Relaxed structures: InSb

In InSb, one Sb atom in 12 (6-fold site) was replaced by Ge, Se or Sn. All runs used one cell of 24 atoms, in which the atoms and the lattice relaxed.

InSb (Cmcm), relaxed in HSEsol:
{"group": "Cmcm", "cell": {"a": 5.995, "b": 6.103, "c": 17.75}, "sites": [["In", "4c", 0, 0.047, 0.75], ["In", "8f", 0, 0.4103, 0.5893], ["Sb", "4c", 0, 0.4541, 0.25], ["Sb", "8f", 0, 0.09, 0.0749]]}

Ge substituting for Sb (6-fold site) in InSb (Cmcm), 1 in 12, relaxed in PBEsol:
24
Lattice="5.9924 0 0 0 -6.1352 0 -2.9962 -3.0676 -17.4788" pbc="T T T"
Sb 2.996 -8.569 -16.185
Sb 0 -5.557 -16.13
In 2.996 -5.533 -16.068
In 0 -8.629 -15.918
Sb 2.996 -6.383 -13.167
In 2.996 -3.341 -13.167
In 0 -6.408 -13.052
Sb 0 -3.315 -13.051
In 2.996 -5.562 -10.3
In 0 -2.466 -10.15
Sb 2.996 -2.489 -10.089
Sb 0 -5.501 -10.033
Sb 0 -6.811 -7.396
Sb 2.996 -3.688 -7.411
In 2.996 -6.754 -7.219
In 0 -3.74 -6.959
In 0 -5.836 -4.37
Sb 2.996 -5.767 -4.37
Ge 0 -2.677 -4.37
In 2.996 -2.684 -4.37
In 0 -3.74 -1.78
In 2.996 -0.619 -1.521
Sb 2.996 -3.688 -1.329
Sb 0 -0.676 -1.343

Ge substituting for Sb (6-fold site) in InSb (Cmcm), 1 in 12, relaxed in r2SCAN (doubtful: this method may have relaxed the cell to another structure than the given one):
24
Lattice="6.0689 0 0 0 -6.086 0 -3.0345 -3.043 -18.4905" pbc="T T T"
Sb 0 -6.031 -17.09
Sb 3.034 -2.982 -17.095
In 3.034 -6.027 -16.931
In 0 -2.984 -16.816
In 0 -6.125 -13.864
Sb 3.034 -6.118 -13.911
In 3.034 -3.082 -13.872
Sb 0 -3.075 -13.825
In 3.034 -6.027 -10.92
In 0 -2.984 -10.804
Sb 0 -6.025 -10.641
Sb 3.034 -2.988 -10.645
Sb 0 -6.283 -7.805
Sb 3.034 -3.234 -7.81
In 3.034 -6.271 -7.596
In 0 -3.238 -7.368
In 0 -5.759 -4.623
Sb 3.034 -5.811 -4.623
Ge 0 -2.738 -4.623
In 3.034 -2.742 -4.623
In 0 -3.238 -1.877
In 3.034 -6.271 -1.649
Sb 0 -6.283 -1.441
Sb 3.034 -3.234 -1.435

Ge substituting for Sb (6-fold site) in InSb (Cmcm), 1 in 12, relaxed in HSE06:
24
Lattice="6.0117 0 0 0 -6.1422 0 -3.0059 -3.0711 -17.9662" pbc="T T T"
Sb 3.006 -8.647 -16.646
Sb 0 -5.624 -16.618
In 3.006 -5.605 -16.444
In 0 -8.702 -16.323
Sb 3.006 -6.409 -13.516
In 3.006 -3.349 -13.521
In 0 -6.42 -13.428
Sb 0 -3.338 -13.433
In 3.006 -5.631 -10.626
In 0 -2.534 -10.505
Sb 0 -5.576 -10.303
Sb 3.006 -2.552 -10.331
Sb 0 -6.725 -7.656
Sb 3.006 -3.605 -7.653
In 3.006 -6.678 -7.373
In 0 -3.668 -7.117
In 0 -5.908 -4.492
Sb 3.006 -5.779 -4.492
Ge 0 -2.717 -4.492
In 3.006 -2.704 -4.492
In 0 -3.668 -1.866
In 3.006 -0.536 -1.61
Sb 3.006 -3.605 -1.33
Sb 0 -0.583 -1.327

Se substituting for Sb (6-fold site) in InSb (Cmcm), 1 in 12, relaxed in PBEsol:
24
Lattice="6.0173 0 0 0 -6.1345 0 -3.0086 -3.0672 -17.6537" pbc="T T T"
Sb 3.009 -8.576 -16.284
Sb 0 -5.536 -16.32
In 0 -8.599 -16.063
In 3.009 -5.503 -16.114
Sb 3.009 -6.503 -13.278
In 0 -6.51 -13.245
Sb 0 -3.436 -13.203
In 3.009 -3.443 -13.235
In 3.009 -5.531 -10.417
In 0 -2.436 -10.366
Sb 0 -5.508 -10.197
Sb 3.009 -2.468 -10.161
Sb 0 -6.572 -7.48
Sb 3.009 -3.619 -7.469
In 3.009 -6.661 -7.357
In 0 -3.498 -7.237
Sb 3.009 -6.051 -4.413
In 0 -5.917 -4.413
Se 0 -3.028 -4.413
In 3.009 -2.946 -4.413
In 0 -3.498 -1.59
In 3.009 -0.526 -1.47
Sb 3.009 -3.619 -1.358
Sb 0 -0.438 -1.347

Se substituting for Sb (6-fold site) in InSb (Cmcm), 1 in 12, relaxed in r2SCAN (doubtful: this method may have relaxed the cell to another structure than the given one):
24
Lattice="6.0933 0 0 0 -6.1085 0 -3.0467 -3.0543 -18.5262" pbc="T T T"
Sb 0 -5.995 -17.119
Sb 3.047 -2.919 -17.12
In 3.047 -5.977 -16.88
In 0 -2.943 -16.872
In 0 -6.343 -13.901
Sb 3.047 -6.331 -13.899
Sb 0 -3.277 -13.89
In 3.047 -3.289 -13.889
In 3.047 -5.997 -10.918
In 0 -2.922 -10.909
Sb 0 -5.973 -10.67
Sb 3.047 -2.94 -10.671
Sb 0 -6.151 -7.81
Sb 3.047 -3.112 -7.809
In 3.047 -6.161 -7.648
In 0 -3.092 -7.515
Sb 3.047 -6.066 -4.632
In 0 -5.933 -4.632
Se 0 -3.019 -4.632
In 3.047 -2.999 -4.632
In 0 -3.092 -1.748
In 3.047 -6.161 -1.615
Sb 0 -6.151 -1.453
Sb 3.047 -3.112 -1.454

Se substituting for Sb (6-fold site) in InSb (Cmcm), 1 in 12, relaxed in HSE06:
24
Lattice="6.0504 0 0 0 -6.166 0 -3.0252 -3.083 -18.0388" pbc="T T T"
Sb 3.025 -8.686 -16.685
Sb 0 -5.628 -16.717
In 0 -8.709 -16.388
In 3.025 -5.605 -16.426
Sb 3.025 -6.493 -13.556
In 0 -6.491 -13.539
Sb 0 -3.41 -13.502
In 3.025 -3.408 -13.519
In 3.025 -5.626 -10.67
In 0 -2.522 -10.632
Sb 0 -5.603 -10.373
Sb 3.025 -2.545 -10.341
Sb 0 -6.568 -7.665
Sb 3.025 -3.579 -7.651
In 3.025 -6.625 -7.479
In 0 -3.477 -7.363
Sb 3.025 -6.108 -4.51
In 0 -5.932 -4.51
Se 0 -3.072 -4.51
In 3.025 -2.984 -4.51
In 0 -3.477 -1.657
In 3.025 -0.459 -1.54
Sb 3.025 -3.579 -1.368
Sb 0 -0.402 -1.355

Sn substituting for Sb (6-fold site) in InSb (Cmcm), 1 in 12, relaxed in PBEsol:
24
Lattice="6.0193 0 0 0 -6.1659 0 -3.0096 -3.083 -17.5098" pbc="T T T"
Sb 3.01 -8.614 -16.219
Sb 0 -5.598 -16.161
In 0 -8.679 -15.97
In 3.01 -5.541 -16.04
Sb 3.01 -6.389 -13.157
In 3.01 -3.33 -13.172
In 0 -6.413 -13.093
Sb 0 -3.306 -13.107
In 3.01 -5.596 -10.295
In 0 -2.458 -10.224
Sb 3.01 -2.515 -10.104
Sb 0 -5.531 -10.045
Sb 0 -6.914 -7.399
Sb 3.01 -3.714 -7.421
In 3.01 -6.794 -7.229
In 0 -3.842 -7.159
Sb 3.01 -5.812 -4.377
In 0 -5.69 -4.377
In 3.01 -2.724 -4.377
Sn 0 -2.597 -4.377
In 0 -3.842 -1.596
In 3.01 -0.628 -1.526
Sb 0 -0.748 -1.356
Sb 3.01 -3.714 -1.334

Sn substituting for Sb (6-fold site) in InSb (Cmcm), 1 in 12, relaxed in r2SCAN (doubtful: this method may have relaxed the cell to another structure than the given one):
24
Lattice="6.0954 0 0 0 -6.111 0 -3.0477 -3.0555 -18.5719" pbc="T T T"
Sb 3.048 -3.018 -17.15
Sb 0 -6.072 -17.148
In 3.048 -6.073 -16.969
In 0 -3.013 -16.891
Sb 3.048 -6.113 -13.964
In 0 -6.12 -13.926
Sb 0 -3.058 -13.894
In 3.048 -3.064 -13.932
In 3.048 -6.069 -10.966
In 0 -3.017 -10.889
Sb 0 -6.073 -10.707
Sb 3.048 -3.016 -10.709
Sb 0 -6.306 -7.865
Sb 3.048 -3.245 -7.868
In 3.048 -6.295 -7.627
In 0 -3.257 -7.575
In 0 -5.783 -4.643
Sb 3.048 -5.819 -4.643
Sn 0 -2.742 -4.643
In 3.048 -2.743 -4.643
In 3.048 -6.295 -1.659
In 0 -3.257 -1.711
Sb 0 -6.306 -1.421
Sb 3.048 -3.245 -1.418

Sn substituting for Sb (6-fold site) in InSb (Cmcm), 1 in 12, relaxed in HSEsol:
24
Lattice="5.9742 0 0 0 -6.1039 0 -2.9871 -3.0519 -17.7305" pbc="T T T"
Sb 2.987 -8.587 -16.418
Sb 0 -5.579 -16.376
In 2.987 -5.553 -16.197
In 0 -8.636 -16.142
In 0 -6.376 -13.257
Sb 2.987 -6.364 -13.311
Sb 0 -3.312 -13.284
In 2.987 -3.324 -13.339
In 2.987 -5.584 -10.454
In 0 -2.501 -10.399
Sb 0 -5.535 -10.177
Sb 2.987 -2.527 -10.22
Sb 0 -6.742 -7.55
Sb 2.987 -3.608 -7.563
In 2.987 -6.664 -7.279
In 0 -3.712 -7.203
In 0 -5.687 -4.433
Sb 2.987 -5.743 -4.433
In 2.987 -2.7 -4.433
Sn 0 -2.616 -4.433
In 0 -3.712 -1.662
In 2.987 -0.56 -1.586
Sb 2.987 -3.608 -1.302
Sb 0 -0.638 -1.315

Sn substituting for Sb (6-fold site) in InSb (Cmcm), 1 in 12, relaxed in HSE06:
24
Lattice="6.0411 0 0 0 -6.1703 0 -3.0206 -3.0851 -18.0204" pbc="T T T"
Sb 3.021 -8.702 -16.691
Sb 0 -5.654 -16.653
In 0 -8.742 -16.39
In 3.021 -5.632 -16.446
In 3.021 -3.346 -13.555
In 0 -6.431 -13.475
Sb 3.021 -6.42 -13.528
Sb 0 -3.335 -13.502
In 3.021 -5.657 -10.641
In 0 -2.547 -10.585
Sb 3.021 -2.569 -10.378
Sb 0 -5.617 -10.339
Sb 0 -6.789 -7.687
Sb 3.021 -3.624 -7.698
In 3.021 -6.712 -7.398
In 0 -3.728 -7.326
In 0 -5.78 -4.505
Sb 3.021 -5.834 -4.505
In 3.021 -2.755 -4.505
Sn 0 -2.68 -4.505
In 0 -3.728 -1.684
In 3.021 -0.542 -1.612
Sb 3.021 -3.624 -1.312
Sb 0 -0.619 -1.323
